Relaxed structures: Ni3AgSn2Sb

Hydrostatic pressure was applied to Ni3AgSn2Sb. The atoms and the lattice relaxed at each pressure.

Ni3AgSn2Sb (Cm), relaxed in WC (SIESTA):
{"group": "Cm", "cell": {"a": 12.046, "b": 4.118, "c": 5.053, "beta": 106.9}, "sites": [["Ag", "2a", 0.074, 0.5, 0.3285], ["Ni", "2a", 0.0006, 0, 0.0116], ["Ni", "2a", 0.2252, 0, 0.3223], ["Ni", "2a", 0.286, 0.5, 0.6641], ["Sb", "2a", 0.3278, 0.5, 0.1874], ["Sn", "2a", 0.156, 0, 0.7658], ["Sn", "2a", 0.4304, 0, 0.7203]]}

Ni3AgSn2Sb (Cm), at 4 GPa, relaxed in r2SCAN (VASP):
{"group": "Cm", "cell": {"a": 11.939, "b": 4.09, "c": 4.998, "beta": 106.81}, "sites": [["Ag", "2a", 0.0731, 0.5, 0.333], ["Ni", "2a", 0.2276, 0, 0.3211], ["Ni", "2a", 0.2864, 0.5, 0.6647], ["Ni", "2a", 0.5, 0.5, 0.0113], ["Sb", "2a", 0.3261, 0.5, 0.1844], ["Sn", "2a", 0.1561, 0, 0.7651], ["Sn", "2a", 0.4309, 0, 0.7204]]}

Ni3AgSn2Sb (Cm), at 4 GPa, relaxed in PBEsol (VASP):
{"group": "Cm", "cell": {"a": 11.84, "b": 4.068, "c": 4.978, "beta": 107.26}, "sites": [["Ag", "2a", 0.072, 0.5, 0.334], ["Ni", "2a", 0.0013, 0, 0.0142], ["Ni", "2a", 0.2256, 0, 0.3185], ["Ni", "2a", 0.2868, 0.5, 0.6641], ["Sb", "2a", 0.3272, 0.5, 0.1866], ["Sn", "2a", 0.1554, 0, 0.7618], ["Sn", "2a", 0.4317, 0, 0.7209]]}

Ni3AgSn2Sb (Cm), at 4 GPa, relaxed in WC (SIESTA):
{"group": "Cm", "cell": {"a": 11.899, "b": 4.076, "c": 5.015, "beta": 107.2}, "sites": [["Ag", "2a", 0.0721, 0.5, 0.3303], ["Ni", "2a", 0.0015, 0, 0.0135], ["Ni", "2a", 0.2251, 0, 0.321], ["Ni", "2a", 0.2861, 0.5, 0.6634], ["Sb", "2a", 0.328, 0.5, 0.1874], ["Sn", "2a", 0.1557, 0, 0.7642], ["Sn", "2a", 0.4314, 0, 0.7202]]}

Ni3AgSn2Sb (Cm), at 8 GPa, relaxed in r2SCAN (VASP):
{"group": "Cm", "cell": {"a": 11.798, "b": 4.055, "c": 4.964, "beta": 107.12}, "sites": [["Ag", "2a", 0.0716, 0.5, 0.3343], ["Ni", "2a", 0.0009, 0, 0.0131], ["Ni", "2a", 0.2269, 0, 0.3195], ["Ni", "2a", 0.2866, 0.5, 0.6643], ["Sb", "2a", 0.3264, 0.5, 0.1849], ["Sn", "2a", 0.156, 0, 0.7638], ["Sn", "2a", 0.4318, 0, 0.7201]]}

Ni3AgSn2Sb (Cm), at 8 GPa, relaxed in PBEsol (VASP):
{"group": "Cm", "cell": {"a": 11.708, "b": 4.034, "c": 4.946, "beta": 107.53}, "sites": [["Ag", "2a", 0.0705, 0.5, 0.3349], ["Ni", "2a", 0.002, 0, 0.0152], ["Ni", "2a", 0.2253, 0, 0.3174], ["Ni", "2a", 0.2868, 0.5, 0.6638], ["Sb", "2a", 0.3276, 0.5, 0.1871], ["Sn", "2a", 0.1553, 0, 0.7608], ["Sn", "2a", 0.4325, 0, 0.7207]]}

Ni3AgSn2Sb (Cm), at 8 GPa, relaxed in WC (SIESTA):
{"group": "Cm", "cell": {"a": 11.765, "b": 4.045, "c": 4.981, "beta": 107.45}, "sites": [["Ag", "2a", 0.0709, 0.5, 0.3312], ["Ni", "2a", 0.002, 0, 0.0145], ["Ni", "2a", 0.2248, 0, 0.3196], ["Ni", "2a", 0.2863, 0.5, 0.6637], ["Sb", "2a", 0.3282, 0.5, 0.1881], ["Sn", "2a", 0.1555, 0, 0.763], ["Sn", "2a", 0.4323, 0, 0.72]]}

Ni3AgSn2Sb (Cm), at 12 GPa, relaxed in r2SCAN (VASP):
{"group": "Cm", "cell": {"a": 11.68, "b": 4.024, "c": 4.933, "beta": 107.36}, "sites": [["Ag", "2a", 0.0703, 0.5, 0.3351], ["Ni", "2a", 0.0016, 0, 0.0144], ["Ni", "2a", 0.2264, 0, 0.3184], ["Ni", "2a", 0.2866, 0.5, 0.6641], ["Sb", "2a", 0.3268, 0.5, 0.1854], ["Sn", "2a", 0.1558, 0, 0.7627], ["Sn", "2a", 0.4324, 0, 0.7199]]}

Ni3AgSn2Sb (Cm), at 12 GPa, relaxed in PBEsol (VASP):
{"group": "Cm", "cell": {"a": 11.593, "b": 4.004, "c": 4.917, "beta": 107.75}, "sites": [["Ag", "2a", 0.0693, 0.5, 0.3355], ["Ni", "2a", 0.0026, 0, 0.0161], ["Ni", "2a", 0.2251, 0, 0.3166], ["Ni", "2a", 0.2867, 0.5, 0.6636], ["Sb", "2a", 0.3279, 0.5, 0.1875], ["Sn", "2a", 0.1553, 0, 0.7601], ["Sn", "2a", 0.4331, 0, 0.7205]]}

Ni3AgSn2Sb (Cm), at 12 GPa, relaxed in WC (SIESTA):
{"group": "Cm", "cell": {"a": 11.645, "b": 4.018, "c": 4.953, "beta": 107.71}, "sites": [["Ag", "2a", 0.0697, 0.5, 0.3324], ["Ni", "2a", 0.0028, 0, 0.0159], ["Ni", "2a", 0.2245, 0, 0.3181], ["Ni", "2a", 0.2862, 0.5, 0.6634], ["Sb", "2a", 0.3284, 0.5, 0.1883], ["Sn", "2a", 0.1554, 0, 0.7616], ["Sn", "2a", 0.4329, 0, 0.7203]]}

Ni3AgSn2Sb (Cm), at 16 GPa, relaxed in r2SCAN (VASP):
{"group": "Cm", "cell": {"a": 11.576, "b": 3.995, "c": 4.908, "beta": 107.58}, "sites": [["Ag", "2a", 0.0692, 0.5, 0.3357], ["Ni", "2a", 0.0022, 0, 0.0153], ["Ni", "2a", 0.2261, 0, 0.3175], ["Ni", "2a", 0.2866, 0.5, 0.6638], ["Sb", "2a", 0.3271, 0.5, 0.1859], ["Sn", "2a", 0.1558, 0, 0.762], ["Sn", "2a", 0.433, 0, 0.7197]]}

Ni3AgSn2Sb (Cm), at 16 GPa, relaxed in PBEsol (VASP):
{"group": "Cm", "cell": {"a": 11.493, "b": 3.976, "c": 4.892, "beta": 107.92}, "sites": [["Ag", "2a", 0.0682, 0.5, 0.3358], ["Ni", "2a", 0.0031, 0, 0.0166], ["Ni", "2a", 0.2249, 0, 0.3161], ["Ni", "2a", 0.2867, 0.5, 0.6635], ["Sb", "2a", 0.3282, 0.5, 0.1879], ["Sn", "2a", 0.1553, 0, 0.7597], ["Sn", "2a", 0.4336, 0, 0.7204]]}

Ni3AgSn2Sb (Cm), at 16 GPa, relaxed in WC (SIESTA):
{"group": "Cm", "cell": {"a": 11.546, "b": 3.987, "c": 4.929, "beta": 107.87}, "sites": [["Ag", "2a", 0.0688, 0.5, 0.3323], ["Ni", "2a", 0.003, 0, 0.0164], ["Ni", "2a", 0.2246, 0, 0.3183], ["Ni", "2a", 0.2862, 0.5, 0.6634], ["Sb", "2a", 0.3285, 0.5, 0.1884], ["Sn", "2a", 0.1554, 0, 0.7614], ["Sn", "2a", 0.4335, 0, 0.7198]]}
